Relaxed structures: FeMnSSe

Films of FeMnSSe with (11-20) faces were cut to different thicknesses. Each has the bulk's composition, and bare surfaces. Indices refer to the conventional cell of the ordered crystal (R3m). The in-plane lattice was held at the bulk's, and all atoms relaxed.

The (11-20) surface of FeMnSSe (R3m), 3.5 Å film, spin-polarized, relaxed in PBEsol:
8
Lattice="5.8311 -0.0005 0 -2.0795 5.6623 0 0 0 14.7412" pbc="T T F"
Se 3.416 3.578 5.839
S 0.664 1.6 6.45
Mn 1.541 3.614 7.262
Fe 3.758 5.363 7.308
Fe 4.798 2.532 7.433
Mn 2.581 0.782 7.48
S -0.376 4.431 8.291
Se 4.456 0.746 8.903

The (11-20) surface of FeMnSSe (R3m), 5.2 Å film, spin-polarized, relaxed in PBEsol:
12
Lattice="5.8311 -0.0005 0 -2.0795 5.6623 0 0 0 16.4825" pbc="T T F"
S 0.979 1.438 6.48
Se 2.873 4.303 6.603
Mn 0.658 5.488 6.653
Fe -0.723 2.77 6.906
Fe 0.135 0.222 8.241
Se 3.818 1.338 8.241
Mn 1.613 2.892 8.241
S -0.416 4.353 8.241
Fe -0.723 2.77 9.577
Mn 0.658 5.488 9.829
Se 2.873 4.303 9.879
S 0.979 1.438 10.003

The (11-20) surface of FeMnSSe (R3m), 7.0 Å film, spin-polarized, relaxed in PBEsol (doubtful):
16
Lattice="5.8311 -0.0005 0 -2.0795 5.6623 0 0 0 18.2237" pbc="T T F"
S 1.053 1.418 6.112
Se 2.808 4.37 6.389
Mn 0.582 5.298 6.841
Fe -0.518 2.827 6.968
Fe 0.222 0.346 7.779
Mn 1.762 2.704 7.856
Se 3.773 1.318 8.229
S -0.506 4.366 8.571
S 0.534 1.535 9.653
Se 2.733 4.149 9.995
Fe -0.818 3.177 10.444
Mn 0.723 5.535 10.367
Fe -1.558 5.658 11.256
Mn 1.622 2.467 11.382
Se 3.847 1.538 11.834
S 0.013 4.25 12.112
